ZnLiAl (P4mm)

ZnLiAl was modelled from ZnGaAl (P4mm; itself made from CuGa2 by substitution) by replacing Ga by Li.

How was it computed?
Structure relaxed by PBEsol in the program VASP. Relaxed separately: the machine-learned potential PET-MAD-S 1.6 and LDA (GPAW).

Computing times, on virtual CPUs of a shared server
Method | k-points | One run
PBEsol (VASP) | 12×12×6 | not given
LDA (GPAW) | 12×12×6 | 32 s on 2 CPUs
r2SCAN (VASP) | 12×12×6 | not given
PET-MAD-S 1.6 | n/a | under 1 s on 1 CPU
One run is the wall time to compute the 3-atom cell from scratch, at fixed geometry with those k-points, plus any analysis of its bands, orbitals and charges, which differs between methods.

A machine-learned potential finds that this structure, once disturbed, distorts and gains at least 99 meV per atom. The density of states is a broadened average over interpolated bands, and can be 20% or more from the value at the Fermi level itself. The Fermi velocity is from interpolated bands, which at times puts it 10 to 20% too low.

Where are the atoms?
The crystal is tetragonal, P4mm (No. 99), with a = 2.751 Å, c = 6.599 Å. Its sites are Al 1b (1/2, 1/2, 0.292); Zn 1a (0, 0, 0.001); Li 1b (1/2, 1/2, 0.707).

What does the calculation predict?
Property | PBEsol | PET-MAD-S 1.6 | LDA
Formation energy (eV/atom) | 0.007 | −0.012 | −0.006
Volume per atom (Å³) | 16.65 | 16.64 | 16.00
Density of states at E_F (states/eV per atom) | 0.36 | n/a | 0.35
Highest phonon at Γ (cm⁻¹) | 348 | 362 | n/a
Mean Fermi velocity (10⁵ m/s) | 9.1 | n/a | 9.2

It has no band gap in PBEsol.

What is known of its stability?
At 0 K, PBEsol finds it unstable against strain.